Relaxed structures: Fe4PdNi5

Films of Fe4PdNi5 with (110) faces were cut to different thicknesses. Each has the bulk's composition, and bare surfaces. Indices refer to the conventional cell of the ordered crystal (Pmmm). On the tetragonal axes of the simpler crystal in which Fe and Pd aren't told apart, (110) is of the type {101}. The in-plane lattice was held at the bulk's, and all atoms relaxed.

The (110) surface of Fe4PdNi5 (Pmmm), 4.1 Å film, spin-polarized, relaxed in PBEsol:
20
Lattice="12.7142 0 0 0 4.3107 0 0 0 15.0468" pbc="T T F"
Pd 6.357 2.876 6.398
Fe 1.233 2.918 6.478
Fe 3.768 2.905 6.506
Fe 8.947 2.905 6.506
Fe 11.482 2.918 6.478
Ni 4.96 0.733 6.597
Ni 7.755 0.733 6.597
Ni 0 0.771 6.589
Ni 2.486 0.764 6.585
Ni 10.229 0.764 6.585
Ni 4.96 3.449 8.449
Ni 7.755 3.449 8.449
Fe 3.768 1.277 8.541
Fe 8.947 1.277 8.541
Ni 0 3.411 8.458
Ni 2.486 3.418 8.462
Ni 10.229 3.418 8.462
Fe 1.233 1.264 8.569
Pd 6.357 1.306 8.649
Fe 11.482 1.264 8.569

The (110) surface of Fe4PdNi5 (Pmmm), 6.1 Å film, spin-polarized, relaxed in PBEsol:
30
Lattice="12.7142 0 0 0 4.3107 0 0 0 17.0935" pbc="T T F"
Pd 6.357 2.878 6.389
Ni 4.948 0.691 6.544
Ni 7.767 0.691 6.544
Ni 0 0.67 6.567
Ni 2.49 0.675 6.57
Ni 10.224 0.675 6.57
Fe 1.237 2.823 6.551
Fe 11.477 2.823 6.551
Fe 3.761 2.852 6.558
Fe 8.953 2.852 6.558
Fe 1.238 1.351 8.547
Fe 3.752 1.351 8.547
Pd 6.357 1.351 8.547
Fe 8.963 1.351 8.547
Fe 11.476 1.351 8.547
Ni 0 3.507 8.547
Ni 2.488 3.507 8.547
Ni 4.972 3.507 8.547
Ni 7.742 3.507 8.547
Ni 10.226 3.507 8.547
Ni 0 2.033 10.526
Ni 2.49 2.028 10.524
Ni 4.948 2.012 10.549
Ni 7.767 2.012 10.549
Ni 10.224 2.028 10.524
Fe 1.237 4.19 10.542
Fe 3.761 4.161 10.536
Fe 8.953 4.161 10.536
Fe 11.477 4.19 10.542
Pd 6.357 4.135 10.704

The (110) surface of Fe4PdNi5 (Pmmm), 8.2 Å film, spin-polarized, relaxed in PBEsol:
40
Lattice="12.7142 0 0 0 4.3107 0 0 0 19.1403" pbc="T T F"
Pd 6.357 2.898 6.368
Ni 4.934 0.713 6.547
Ni 7.78 0.713 6.547
Fe 1.235 2.842 6.542
Fe 11.48 2.842 6.542
Fe 3.753 2.869 6.542
Fe 8.961 2.869 6.542
Ni 0 0.683 6.588
Ni 2.484 0.688 6.589
Ni 10.23 0.688 6.589
Pd 6.357 1.374 8.521
Ni 0 3.468 8.547
Ni 2.482 3.475 8.547
Ni 4.953 3.502 8.519
Ni 7.761 3.502 8.519
Ni 10.232 3.475 8.547
Fe 1.233 1.321 8.566
Fe 3.752 1.339 8.56
Fe 8.963 1.339 8.56
Fe 11.482 1.321 8.566
Ni 4.953 2.031 10.621
Ni 7.761 2.031 10.621
Ni 0 2.065 10.594
Ni 2.482 2.058 10.593
Ni 10.232 2.058 10.593
Fe 1.233 4.213 10.574
Fe 3.752 4.195 10.581
Pd 6.357 4.159 10.619
Fe 8.963 4.195 10.581
Fe 11.482 4.213 10.574
Ni 0 0.54 12.552
Ni 2.484 0.534 12.551
Ni 4.934 0.51 12.594
Ni 7.78 0.51 12.594
Ni 10.23 0.534 12.551
Fe 1.235 2.692 12.598
Fe 3.753 2.665 12.599
Fe 8.961 2.665 12.599
Fe 11.48 2.692 12.598
Pd 6.357 2.635 12.772
